Monoclinic La2Cr2GeO9 from first principles

The starting structure is that of La2Ti2SiO9 (C2/m), with Ti replaced by Cr, and Si replaced by Ge.

VASP relaxed the atoms and the lattice in PBE+U, with PBE PAW potentials (O, Cr_pv, Ge_d, La), a 520 eV cutoff, Gaussian smearing of 0.05 eV, U = 3.7 eV on Cr d and 4×4×3 k-points along the computed cell's own vectors. r2SCAN was run once at that geometry, with no U, from the same starting spins. Its potential for Cr has the 3p shell in the core. The spins are collinear and spin–orbit coupling is left out, so no moment has an orbital part. An atom's moment is the part within a sphere round it, so the atoms' moments needn't add up to the cell's. In a test, such moments on V to Ni lay typically 0.2 to 0.4 μB from measured ordered moments. In a test, a search of spin orders like the one below ended with antiparallel spins for three in four known antiferromagnets, and with parallel ones for seven in eight ferromagnets.

Computing times, on virtual CPUs of a shared server
Method | k-points | Work | Runs | Total CPU time
PBE+U (VASP) | 4×4×3 | 1 cell of 28 atoms, relaxed | 5 | 13 h
r2SCAN (VASP) | 4×4×3 | 1 cell of 28 atoms, fixed geometry | 1 | 5 h
A total includes any relaxation, mostly from another method's geometry, and further runs for band edges, spin states, other properties or references, whose cells and meshes can differ.

The PBE+U formation energy is against the pure elements, each relaxed by the same method but with no U on Cr. It includes the fitted corrections of Wang et al. (2021) that the Materials Project uses: −0.687 eV for each O and −1.999 eV for each Cr. In a test on known compounds, such values lay typically 0.05 eV per atom from measured enthalpies, and over 0.18 in one case of ten. It doesn't show whether the crystal is stable against other compounds.

Net spin moment of the 28-atom cell: PBE+U gives 8.00 μB, r2SCAN gives 8.00 μB
Formation energy: PBE+U gives −2.761 eV/atom
Volume: PBE+U gives 12.73 Å³ per atom

In PBE+U the state given has parallel spins, and a gap at the computed k-points. Its spins started with sizes of 4 μB on Cr. The crystal was first relaxed from a start with parallel spins, and two other patterns of signs were then tried at that geometry. The first state is the one given. The nearest other had antiparallel spins that cancel, and lay 10 meV per atom of Cr above it. So small a difference leaves the true order open. The relaxation kept the symmetry of the atoms and their starting spins. Any distortions of under 0.02 Å were then averaged out.

The crystal is monoclinic, C2/m (No. 12), with a = 17.185 Å, b = 5.853 Å, c = 7.608 Å, β = 111.3°. These and the sites are of the conventional cell, and the computed one has 28 atoms.

Element | Site | Position | Spin moment in PBE+U (μB) | Spin moment in r2SCAN (μB)
O | 8j | 0.1168, 0.2338, 0.0125 | −0.02 | 0.00
O | 8j | 0.1556, 0.2631, 0.4667 | −0.07 | −0.05
O | 4i | 0.3438, 0, 0.2514 | −0.01 | 0.00
O | 4i | 0.7597, 0, 0.1546 | −0.01 | 0.00
O | 4i | 0.5267, 0, 0.1810 | −0.20 | −0.16
O | 4i | 0.0227, 0, 0.1781 | −0.18 | −0.10
O | 4h | 0, 0.2851, 1/2 | −0.04 | −0.02
Cr | 4g | 0, 0.2437, 0 | 2.48 | 2.35
Cr | 4i | 0.4162, 0, 0.5421 | 2.08 | 1.97
Ge | 4i | 0.3393, 0, 0.0168 | 0.01 | 0.01
La | 4i | 0.2074, 0, 0.3032 | 0.01 | 0.01
La | 4i | 0.1011, 0, 0.6962 | 0.00 | 0.01